Orthorhombic TiTaRhAl3 from first principles

This crystal was modelled from TiTaAgAl3 (Amm2; itself made from TiAl2 by substitution) by replacing Ag by Rh.

How was it computed?
PBE: plane-wave DFT (GPAW), gave the structure
MACE-MPA-0: machine-learned potential, relaxed for itself

Computing times, on virtual CPUs of a shared server
Method | k-points | One run
PBE (GPAW) | 9×10×10 | 2.8 min on 4 CPUs
SCAN (VASP) | 9×10×10 | not given
MACE-MPA-0 | n/a | under 1 s on 1 CPU
One run is the wall time to compute the 6-atom cell from scratch, at fixed geometry with those k-points, plus any analysis of its bands, orbitals and charges, which differs between methods.

The density of states is a broadened average over interpolated bands, and can be 20% or more from the value at the Fermi level itself. The k-mesh alone can make changes of about 3% in the density of states, so its trend here is hardly resolved.

Where are the atoms?
data_TiTaRhAl3
_symmetry_space_group_name_H-M 'Amm2'
_symmetry_Int_Tables_number 38
_cell_length_a 4.062
_cell_length_b 3.778
_cell_length_c 12.381
_cell_angle_alpha 90
_cell_angle_beta 90
_cell_angle_gamma 90
loop_
_atom_site_label
_atom_site_fract_x
_atom_site_fract_y
_atom_site_fract_z
Al1 0 0 0.504
Al2 0.5 0 0.0044
Al3 0.5 0 0.3228
Ti1 0 0 0.842
Rh1 0.5 0 0.6609
Ta1 0 0 0.1659

What does the calculation predict?
Property | PBE | MACE-MPA-0
Formation energy (eV/atom) | −0.464 | −0.459
Volume per atom (Å³) | 15.83 | 15.56
Bulk modulus (GPa) | n/a | 143
Density of states at E_F (states/eV per atom) | 0.49 | n/a

It has no band gap in PBE, and the states at the Fermi level are mainly Rh d, Ta d and Ti d.

What is known of its stability?
At 0 K, MACE-MPA-0 finds no imaginary vibration in a supercell of 48 atoms.